Relaxed structures: CaB4O7

In CaB4O7, one Ca atom in 4 was replaced by Mg or Sb. All runs used one cell of 48 atoms, in which the atoms and the lattice relaxed.

CaB4O7 (Pmn21), relaxed in r2SCAN+D3(BJ)-ATM:
{"group": "Pmn2_1", "cell": {"a": 10.553, "b": 4.357, "c": 4.182}, "sites": [["B", "4b", 0.1205, 0.3269, 0.5131], ["B", "4b", 0.2494, 0.1784, 0.9906], ["Ca", "2a", 0, 0.803, 0.0032], ["O", "2a", 0, 0.2152, 0.403], ["O", "4b", 0.1334, 0.2782, 0.8543], ["O", "4b", 0.1374, 0.6483, 0.4355], ["O", "4b", 0.2256, 0.1378, 0.3503]]}

Mg substituting for Ca in CaB4O7 (Pmn21), 1 in 4, relaxed in HSE06:
48
Lattice="0 -4.384 -4.2055 0 4.3421 -4.162 10.6083 0 0" pbc="T T T"
O 3.905 -1.215 -6.916
O 6.704 -1.215 -6.916
O 2.38 0.567 -6.919
O 8.229 0.567 -6.919
O 0 0.906 -6.709
O 1.512 -1.579 -6.593
O 9.097 -1.579 -6.593
B 2.676 -0.803 -6.334
B 7.932 -0.803 -6.334
Ca 5.304 0.826 -6.209
B 1.261 1.365 -6.233
B 9.348 1.365 -6.233
O 1.435 -3.193 -4.829
O 9.173 -3.193 -4.829
O 2.943 -0.622 -4.841
O 7.665 -0.622 -4.841
O 1.395 1.127 -4.809
O 9.214 1.127 -4.809
O 5.304 -0.974 -4.574
O 5.304 3.353 -4.611
O 3.844 -2.854 -4.481
O 6.764 -2.854 -4.481
O 3.815 1.514 -4.438
O 6.793 1.514 -4.438
B 2.651 -3.612 -4.259
B 7.957 -3.612 -4.259
B 2.634 0.733 -4.239
B 7.975 0.733 -4.239
B 4.019 -1.456 -4.146
B 6.589 -1.456 -4.146
B 4.022 2.913 -4.127
B 6.587 2.913 -4.127
Ca 0 3.522 -4.073
Mg 0 -0.602 -3.625
O 3.854 -1.246 -2.723
O 6.755 -1.246 -2.723
O 2.362 0.561 -2.739
O 8.246 0.561 -2.739
O 0 0.984 -2.478
O 1.424 -1.545 -2.379
O 9.184 -1.545 -2.379
B 2.646 -0.791 -2.147
B 7.962 -0.791 -2.147
Ca 5.304 0.817 -2.057
B 1.301 1.447 -2.017
B 9.307 1.447 -2.017
O 2.925 -0.604 -0.654
O 7.684 -0.604 -0.654

Mg substituting for Ca in CaB4O7 (Pmn21), 1 in 4, relaxed in PBEsol:
48
Lattice="0 -4.3805 -4.205 0 4.3391 -4.162 10.5993 0 0" pbc="T T T"
O 3.909 -1.225 -6.905
O 6.69 -1.225 -6.905
O 2.393 0.577 -6.909
O 8.206 0.577 -6.909
O 0 0.889 -6.719
O 1.495 -1.567 -6.599
O 9.105 -1.567 -6.599
B 2.673 -0.804 -6.33
B 7.926 -0.804 -6.33
Ca 5.3 0.824 -6.22
B 1.257 1.365 -6.236
B 9.342 1.365 -6.236
O 1.428 -3.178 -4.818
O 9.172 -3.178 -4.818
O 2.928 -0.633 -4.83
O 7.671 -0.633 -4.83
O 1.382 1.124 -4.801
O 9.218 1.124 -4.801
O 5.3 -0.954 -4.58
O 5.3 3.368 -4.617
O 3.858 -2.859 -4.486
O 6.742 -2.859 -4.486
O 3.824 1.506 -4.449
O 6.775 1.506 -4.449
B 2.652 -3.606 -4.254
B 7.948 -3.606 -4.254
B 2.634 0.732 -4.235
B 7.965 0.732 -4.235
B 4.02 -1.456 -4.145
B 6.579 -1.456 -4.145
B 4.021 2.909 -4.127
B 6.578 2.909 -4.127
Ca 0 3.525 -4.096
Mg 0 -0.591 -3.691
O 3.861 -1.253 -2.713
O 6.738 -1.253 -2.713
O 2.375 0.571 -2.729
O 8.224 0.571 -2.729
O 0 0.968 -2.481
O 1.413 -1.538 -2.383
O 9.186 -1.538 -2.383
B 2.644 -0.793 -2.142
B 7.955 -0.793 -2.142
Ca 5.3 0.813 -2.065
B 1.296 1.448 -2.018
B 9.303 1.448 -2.018
O 2.909 -0.612 -0.643
O 7.69 -0.612 -0.643

Mg substituting for Ca in CaB4O7 (Pmn21), 1 in 4, relaxed in r2SCAN:
48
Lattice="0 -4.3835 -4.2085 0 4.3414 -4.1647 10.5929 0 0" pbc="T T T"
O 3.902 -1.23 -6.914
O 6.691 -1.23 -6.914
O 2.389 0.573 -6.916
O 8.204 0.573 -6.916
O 0 0.893 -6.717
O 1.498 -1.573 -6.6
O 9.095 -1.573 -6.6
B 2.672 -0.807 -6.335
B 7.921 -0.807 -6.335
Ca 5.296 0.834 -6.24
B 1.256 1.365 -6.238
B 9.337 1.365 -6.238
O 1.431 -3.179 -4.824
O 9.162 -3.179 -4.824
O 2.929 -0.631 -4.836
O 7.664 -0.631 -4.836
O 1.386 1.129 -4.806
O 9.207 1.129 -4.806
O 5.296 -0.962 -4.578
O 5.296 3.366 -4.613
O 3.85 -2.859 -4.486
O 6.743 -2.859 -4.486
O 3.818 1.509 -4.449
O 6.775 1.509 -4.449
B 2.649 -3.607 -4.258
B 7.944 -3.607 -4.258
B 2.632 0.734 -4.239
B 7.961 0.734 -4.239
B 4.017 -1.458 -4.147
B 6.576 -1.458 -4.147
B 4.018 2.91 -4.129
B 6.575 2.91 -4.129
Ca 0 3.516 -4.109
Mg 0 -0.59 -3.675
O 3.853 -1.257 -2.718
O 6.74 -1.257 -2.718
O 2.373 0.568 -2.733
O 8.22 0.568 -2.733
O 0 0.971 -2.477
O 1.414 -1.541 -2.384
O 9.178 -1.541 -2.384
B 2.643 -0.795 -2.145
B 7.95 -0.795 -2.145
Ca 5.296 0.825 -2.083
B 1.295 1.452 -2.015
B 9.298 1.452 -2.015
O 2.908 -0.611 -0.646
O 7.685 -0.611 -0.646

Mg substituting for Ca in CaB4O7 (Pmn21), 1 in 4, relaxed in r2SCAN+D3(BJ)-ATM:
48
Lattice="0 -4.3732 -4.1993 0 4.3309 -4.1553 10.5628 0 0" pbc="T T T"
O 3.892 -1.233 -6.894
O 6.67 -1.233 -6.894
O 2.388 0.575 -6.896
O 8.175 0.575 -6.896
O 0 0.883 -6.704
O 1.489 -1.567 -6.589
O 9.074 -1.567 -6.589
B 2.663 -0.807 -6.319
B 7.9 -0.807 -6.319
Ca 5.281 0.837 -6.239
B 1.251 1.362 -6.225
B 9.312 1.362 -6.225
O 1.426 -3.165 -4.81
O 9.137 -3.165 -4.81
O 2.914 -0.633 -4.821
O 7.649 -0.633 -4.821
O 1.378 1.131 -4.791
O 9.184 1.131 -4.791
O 5.281 -0.952 -4.568
O 5.281 3.364 -4.603
O 3.844 -2.855 -4.478
O 6.718 -2.855 -4.478
O 3.811 1.503 -4.441
O 6.751 1.503 -4.441
B 2.642 -3.597 -4.247
B 7.921 -3.597 -4.247
B 2.624 0.733 -4.227
B 7.938 0.733 -4.227
B 4.006 -1.455 -4.138
B 6.556 -1.455 -4.138
B 4.007 2.902 -4.12
B 6.555 2.902 -4.12
Ca 0 3.5 -4.115
Mg 0 -0.588 -3.683
O 3.845 -1.259 -2.708
O 6.718 -1.259 -2.708
O 2.372 0.57 -2.723
O 8.191 0.57 -2.723
O 0 0.961 -2.471
O 1.406 -1.536 -2.381
O 9.156 -1.536 -2.381
B 2.635 -0.794 -2.138
B 7.928 -0.794 -2.138
Ca 5.281 0.828 -2.091
B 1.29 1.448 -2.01
B 9.272 1.448 -2.01
O 2.894 -0.612 -0.64
O 7.669 -0.612 -0.64

Sb substituting for Ca in CaB4O7 (Pmn21), 1 in 4, spin-polarized, relaxed in HSE06:
48
Lattice="0 -4.3782 -4.1898 0 4.4126 -4.2257 10.6804 0 0" pbc="T T T"
O 2.359 0.617 -6.971
O 8.321 0.617 -6.971
O 3.926 -1.132 -6.947
O 6.754 -1.132 -6.947
O 0 0.997 -6.665
O 1.536 -1.568 -6.597
O 9.144 -1.568 -6.597
B 2.692 -0.751 -6.362
B 7.989 -0.751 -6.362
Ca 5.34 0.822 -6.206
B 1.297 1.468 -6.247
B 9.383 1.468 -6.247
O 1.423 -3.244 -4.856
O 9.258 -3.244 -4.856
O 3.003 -0.543 -4.88
O 7.677 -0.543 -4.88
O 1.484 1.282 -4.826
O 9.196 1.282 -4.826
O 5.34 -0.994 -4.6
O 5.34 3.443 -4.646
O 3.819 -2.82 -4.49
O 6.862 -2.82 -4.49
O 3.88 1.577 -4.45
O 6.801 1.577 -4.45
B 2.651 -3.615 -4.254
B 8.029 -3.615 -4.254
B 2.696 0.795 -4.26
B 7.985 0.795 -4.26
B 4.042 -1.432 -4.158
B 6.638 -1.432 -4.158
B 4.062 2.987 -4.169
B 6.618 2.987 -4.169
Ca 0 3.601 -4.103
Sb 0 -0.62 -4.045
O 2.402 0.583 -2.757
O 8.278 0.583 -2.757
O 3.889 -1.216 -2.738
O 6.791 -1.216 -2.738
O 0 0.968 -2.572
O 1.473 -1.54 -2.297
O 9.207 -1.54 -2.297
B 2.685 -0.78 -2.142
B 7.995 -0.78 -2.142
B 1.339 1.433 -2.062
B 9.341 1.433 -2.062
Ca 5.34 0.83 -2.034
O 2.981 -0.596 -0.649
O 7.7 -0.596 -0.649

Sb substituting for Ca in CaB4O7 (Pmn21), 1 in 4, spin-polarized, relaxed in PBEsol:
48
Lattice="0 -4.3768 -4.1901 0 4.4101 -4.2249 10.6676 0 0" pbc="T T T"
O 2.372 0.627 -6.961
O 8.296 0.627 -6.961
O 3.93 -1.143 -6.937
O 6.738 -1.143 -6.937
O 0 0.973 -6.673
O 1.52 -1.558 -6.603
O 9.148 -1.558 -6.603
B 2.688 -0.752 -6.357
B 7.979 -0.752 -6.357
Ca 5.334 0.818 -6.214
B 1.292 1.465 -6.249
B 9.376 1.465 -6.249
O 2.988 -0.551 -4.87
O 7.68 -0.551 -4.87
O 1.41 -3.232 -4.844
O 9.257 -3.232 -4.844
O 1.475 1.294 -4.817
O 9.193 1.294 -4.817
O 5.334 3.459 -4.653
O 5.334 -0.975 -4.606
O 3.828 -2.826 -4.499
O 6.84 -2.826 -4.499
O 3.888 1.569 -4.459
O 6.78 1.569 -4.459
B 2.649 -3.611 -4.25
B 8.019 -3.611 -4.25
B 2.692 0.796 -4.255
B 7.975 0.796 -4.255
B 4.04 -1.431 -4.159
B 6.628 -1.431 -4.159
B 4.06 2.985 -4.17
B 6.608 2.985 -4.17
Sb 0 -0.642 -4.083
Ca 0 3.588 -4.119
O 3.892 -1.225 -2.729
O 6.776 -1.225 -2.729
O 2.409 0.591 -2.748
O 8.258 0.591 -2.748
O 0 0.962 -2.575
O 1.455 -1.533 -2.307
O 9.213 -1.533 -2.307
B 2.679 -0.781 -2.14
B 7.989 -0.781 -2.14
B 1.328 1.434 -2.062
B 9.339 1.434 -2.062
Ca 5.334 0.827 -2.044
O 2.961 -0.606 -0.64
O 7.706 -0.606 -0.64

Sb substituting for Ca in CaB4O7 (Pmn21), 1 in 4, spin-polarized, relaxed in r2SCAN:
48
Lattice="0 -4.3802 -4.1949 0 4.4133 -4.2295 10.6715 0 0" pbc="T T T"
O 2.37 0.624 -6.971
O 8.301 0.624 -6.971
O 3.93 -1.144 -6.948
O 6.741 -1.144 -6.948
O 0 0.984 -6.674
O 1.532 -1.566 -6.61
O 9.14 -1.566 -6.61
B 2.693 -0.756 -6.366
B 7.978 -0.756 -6.366
B 1.293 1.467 -6.252
B 9.378 1.467 -6.252
Ca 5.336 0.838 -6.239
O 1.419 -3.237 -4.855
O 9.253 -3.237 -4.855
O 2.995 -0.55 -4.879
O 7.677 -0.55 -4.879
O 1.483 1.293 -4.825
O 9.189 1.293 -4.825
O 5.336 3.456 -4.654
O 5.336 -0.981 -4.604
O 3.826 -2.826 -4.5
O 6.846 -2.826 -4.5
O 3.887 1.573 -4.459
O 6.784 1.573 -4.459
B 2.65 -3.613 -4.257
B 8.021 -3.613 -4.257
B 2.697 0.797 -4.263
B 7.975 0.797 -4.263
B 4.042 -1.435 -4.162
B 6.629 -1.435 -4.162
B 4.063 2.987 -4.173
B 6.608 2.987 -4.173
Sb 0 -0.633 -4.063
Ca 0 3.584 -4.129
O 2.413 0.588 -2.753
O 8.259 0.588 -2.753
O 3.889 -1.231 -2.734
O 6.783 -1.231 -2.734
O 0 0.963 -2.575
O 1.462 -1.536 -2.3
O 9.209 -1.536 -2.3
B 2.684 -0.784 -2.141
B 7.987 -0.784 -2.141
Ca 5.336 0.844 -2.063
B 1.336 1.436 -2.062
B 9.335 1.436 -2.062
O 2.968 -0.604 -0.642
O 7.704 -0.604 -0.642

Sb substituting for Ca in CaB4O7 (Pmn21), 1 in 4, spin-polarized, relaxed in r2SCAN+D3(BJ)-ATM:
48
Lattice="0 -4.3704 -4.1865 0 4.4028 -4.2203 10.6434 0 0" pbc="T T T"
O 2.37 0.625 -6.953
O 8.273 0.625 -6.953
O 3.923 -1.147 -6.931
O 6.72 -1.147 -6.931
O 0 0.974 -6.661
O 1.524 -1.56 -6.598
O 9.119 -1.56 -6.598
B 2.687 -0.756 -6.35
B 7.956 -0.756 -6.35
Ca 5.322 0.848 -6.242
B 1.289 1.462 -6.239
B 9.354 1.462 -6.239
O 2.983 -0.552 -4.866
O 7.661 -0.552 -4.866
O 1.413 -3.226 -4.842
O 9.23 -3.226 -4.842
O 1.477 1.294 -4.811
O 9.166 1.294 -4.811
O 5.322 -0.972 -4.595
O 5.322 3.455 -4.647
O 3.821 -2.823 -4.493
O 6.823 -2.823 -4.493
O 3.882 1.567 -4.451
O 6.761 1.567 -4.451
B 2.691 0.795 -4.252
B 7.953 0.795 -4.252
B 2.644 -3.605 -4.246
B 7.999 -3.605 -4.246
B 4.033 -1.431 -4.154
B 6.611 -1.431 -4.154
B 4.053 2.98 -4.165
B 6.59 2.98 -4.165
Sb 0 -0.637 -4.064
Ca 0 3.567 -4.131
O 3.88 -1.234 -2.725
O 6.763 -1.234 -2.725
O 2.411 0.588 -2.744
O 8.233 0.588 -2.744
O 0 0.957 -2.569
O 1.453 -1.531 -2.298
O 9.19 -1.531 -2.298
B 2.677 -0.784 -2.135
B 7.966 -0.784 -2.135
Ca 5.322 0.853 -2.075
B 1.331 1.434 -2.057
B 9.312 1.434 -2.057
O 2.954 -0.606 -0.637
O 7.689 -0.606 -0.637
